Crystal record: InBiGe2P4 (I-4)

This crystal was modelled from NaBiGe2P4 (I-4; itself made from MgGeP2 by substitution) by replacing Na by In.

How was it computed?
We optimised the atoms and lattice with plane-wave PBE in GPAW, keeping the symmetry. For comparison we relaxed it with the machine-learned potential PET-OMat-S.

Computing times, on virtual CPUs of a shared server
Method | k-points | One run
PBE (GPAW) | 8×8×8 | 2.2 min on 4 CPUs
PET-OMat-S | n/a | under 1 s on 1 CPU
One run is the wall time to compute the 8-atom cell from scratch, at fixed geometry with those k-points, plus any analysis of its bands, orbitals and charges, which differs between methods.

A machine-learned potential finds that this structure, once disturbed, distorts and gains at least 70 meV per atom. The density of states is a broadened average over interpolated bands, and can be 20% or more from the value at the Fermi level itself. The formation energy's elemental references include orthorhombic P.

Where are the atoms?
The crystal is tetragonal (I-4). Its primitive cell in JSON:
{"lattice_angstrom": [[-3.2433, 3.2433, 4.6377], [3.2433, -3.2433, 4.6377], [3.2433, 3.2433, -4.6377]], "species": ["In", "P", "P", "P", "P", "Ge", "Ge", "Bi"], "fractional": [[0.5, 0.5, 0.0], [0.8636, 0.9175, 0.5359], [0.3817, 0.3278, 0.4641], [0.0825, 0.6183, 0.9461], [0.6722, 0.1364, 0.0539], [0.0, 0.0, 0.0], [0.75, 0.25, 0.5], [0.25, 0.75, 0.5]]}

What does the calculation predict?
Property | Method and value
Formation energy (eV/atom) | PBE gives 0.140, PET-OMat-S gives 0.143
Volume per atom (Å³) | PBE gives 24.39, PET-OMat-S gives 24.66
Density of states at E_F (states/eV per atom) | PBE gives 0.40

It has no band gap in PBE.

What is known of its stability?
At 0 K, PET-OMat-S finds it unstable against strain. In PBE it is unstable against its elements.